Tetragonal MgLaPdSi2 from first principles

The starting structure is a calculated one from the Open Quantum Materials Database.

We optimised the atoms and lattice with plane-wave r2SCAN in our DFT code, keeping the symmetry. For comparison we relaxed it with PBEsol (our DFT code) and the machine-learned potential PET-MAD-S 1.6.

Computing times, on virtual CPUs of a shared AMD EPYC server
Method | k-points | One run
r2SCAN (our DFT code) | 10×10×10 | 48 s on 1 CPU
r2SCAN (VASP) | 10×10×10 | not given
PBEsol (our DFT code) | 10×10×10 | 41 s on 1 CPU
TASK (VASP) | 10×10×10 | not given
r2SCAN+D3(BJ)-ATM+SOC (our DFT code) | 10×10×10 | 4.8 min on 1 CPU
HSE06 (our DFT code) | 10×10×10 | 1.9 min on 8 CPUs
PET-MAD-S 1.6 | n/a | under 1 s on 1 CPU
One run is the wall time to compute the 5-atom cell from scratch, at fixed geometry with those k-points, plus any analysis of its bands, orbitals and charges, which differs between methods.

The density of states is a broadened average over interpolated bands, and can be 20% or more from the value at the Fermi level itself.

Formation energy (eV/atom): r2SCAN gives −0.799, PBEsol gives −0.797, PET-MAD-S 1.6 gives −0.791
Volume per atom (Å³): r2SCAN gives 19.34, PBEsol gives 18.80, PET-MAD-S 1.6 gives 19.45
Bulk modulus (GPa): PBEsol gives 102, PET-MAD-S 1.6 gives 82
Density of states at E_F (states/eV per atom): r2SCAN gives 0.25, PBEsol gives 0.25
Shear modulus (GPa): PBEsol gives 65, PET-MAD-S 1.6 gives 47
Debye temperature from elasticity (K): PBEsol gives 416, PET-MAD-S 1.6 gives 358
Highest phonon at Γ (cm⁻¹): PBEsol gives 412, PET-MAD-S 1.6 gives 386

It has no band gap in r2SCAN. It has none in HSE06 either. Local-orbital optB88-vdW in the program CP2K has no result, as it failed a test of convergence.

At 0 K, PBEsol finds no imaginary vibration at the zone centre.

The crystal is tetragonal, I-4m2 (No. 119), with a = 4.224 Å, c = 10.838 Å. Its sites are Mg 2d (1/2, 0, 1/4); Si 4e (0, 0, 0.3902); Pd 2c (0, 1/2, 1/4); La 2a (0, 0, 0).